Relaxed structures: CdZn2Se3

In CdZn2Se3, one Cd atom in 5 was replaced by Al or Ag. All runs used one cell of 30 atoms, in which the atoms and the lattice relaxed.

CdZn2Se3 (I-4m2), relaxed in r2SCAN+D3(BJ)-ATM:
{"group": "I-4m2", "cell": {"a": 4.078, "c": 17.565}, "sites": [["Cd", "2a", 0, 0, 0], ["Se", "2c", 0, 0.5, 0.25], ["Se", "4f", 0, 0.5, 0.594], ["Zn", "4e", 0, 0, 0.3282]]}

Al substituting for Cd in CdZn2Se3 (I-4m2), 1 in 5, relaxed in r2SCAN:
{"group": "I-4", "cell": {"a": 9.188, "c": 17.513}, "sites": [["Al", "2a", 0, 0, 0], ["Cd", "8g", 0.1047, 0.2981, 0.4979], ["Se", "2d", 0, 0.5, 0.75], ["Se", "4f", 0, 0.5, 0.0936], ["Se", "8g", 0.0928, 0.8152, 0.9131], ["Se", "8g", 0.0942, 0.797, 0.594], ["Se", "8g", 0.1036, 0.799, 0.2518], ["Zn", "4e", 0, 0, 0.3288], ["Zn", "8g", 0.0938, 0.2989, 0.1712], ["Zn", "8g", 0.1012, 0.2991, 0.8289]]}

Al substituting for Cd in CdZn2Se3 (I-4m2), 1 in 5, relaxed in PBEsol:
{"group": "I-4", "cell": {"a": 9.128, "c": 17.4}, "sites": [["Al", "2a", 0, 0, 0], ["Cd", "8g", 0.1049, 0.2982, 0.498], ["Se", "2d", 0, 0.5, 0.75], ["Se", "4f", 0, 0.5, 0.0932], ["Se", "8g", 0.0936, 0.8139, 0.9124], ["Se", "8g", 0.0942, 0.797, 0.5936], ["Se", "8g", 0.1034, 0.7991, 0.2518], ["Zn", "4e", 0, 0, 0.329], ["Zn", "8g", 0.094, 0.299, 0.1711], ["Zn", "8g", 0.101, 0.2991, 0.829]]}

Al substituting for Cd in CdZn2Se3 (I-4m2), 1 in 5, relaxed in r2SCAN+D3(BJ)-ATM:
{"group": "I-4", "cell": {"a": 9.149, "c": 17.444}, "sites": [["Al", "2a", 0, 0, 0], ["Cd", "8g", 0.1048, 0.298, 0.4979], ["Se", "2d", 0, 0.5, 0.75], ["Se", "4f", 0, 0.5, 0.0936], ["Se", "8g", 0.093, 0.8151, 0.913], ["Se", "8g", 0.0941, 0.7968, 0.5941], ["Se", "8g", 0.1036, 0.7991, 0.2518], ["Zn", "4e", 0, 0, 0.3288], ["Zn", "8g", 0.0939, 0.2988, 0.1712], ["Zn", "8g", 0.1008, 0.299, 0.829]]}

Ag substituting for Cd in CdZn2Se3 (I-4m2), 1 in 5, spin-polarized, relaxed in r2SCAN:
{"group": "I-4", "cell": {"a": 9.092, "c": 17.76}, "sites": [["Ag", "2a", 0, 0, 0], ["Cd", "8g", 0.1062, 0.3021, 0.5006], ["Se", "2d", 0, 0.5, 0.75], ["Se", "4f", 0, 0.5, 0.0935], ["Se", "8g", 0.0976, 0.8046, 0.9052], ["Se", "8g", 0.0986, 0.7985, 0.5934], ["Se", "8g", 0.0998, 0.7996, 0.2503], ["Zn", "4e", 0, 0, 0.3289], ["Zn", "8g", 0.0992, 0.2993, 0.8283], ["Zn", "8g", 0.1004, 0.2992, 0.1713]]}

Ag substituting for Cd in CdZn2Se3 (I-4m2), 1 in 5, spin-polarized, relaxed in PBEsol:
{"group": "I-4", "cell": {"a": 9.04, "c": 17.591}, "sites": [["Ag", "2a", 0, 0, 0], ["Cd", "8g", 0.1056, 0.3021, 0.5008], ["Se", "2d", 0, 0.5, 0.75], ["Se", "4f", 0, 0.5, 0.0933], ["Se", "8g", 0.0972, 0.8054, 0.9061], ["Se", "8g", 0.0991, 0.7987, 0.5932], ["Se", "8g", 0.0998, 0.7997, 0.2502], ["Zn", "4e", 0, 0, 0.329], ["Zn", "8g", 0.0987, 0.2992, 0.8286], ["Zn", "8g", 0.1007, 0.299, 0.171]]}

Ag substituting for Cd in CdZn2Se3 (I-4m2), 1 in 5, spin-polarized, relaxed in r2SCAN+D3(BJ)-ATM:
{"group": "I-4", "cell": {"a": 9.051, "c": 17.701}, "sites": [["Ag", "2a", 0, 0, 0], ["Cd", "8g", 0.1065, 0.3022, 0.5006], ["Se", "2d", 0, 0.5, 0.75], ["Se", "4f", 0, 0.5, 0.0935], ["Se", "8g", 0.0974, 0.8048, 0.9052], ["Se", "8g", 0.0985, 0.7985, 0.5934], ["Se", "8g", 0.0998, 0.7996, 0.2503], ["Zn", "4e", 0, 0, 0.3289], ["Zn", "8g", 0.0993, 0.2994, 0.8283], ["Zn", "8g", 0.1003, 0.2993, 0.1713]]}
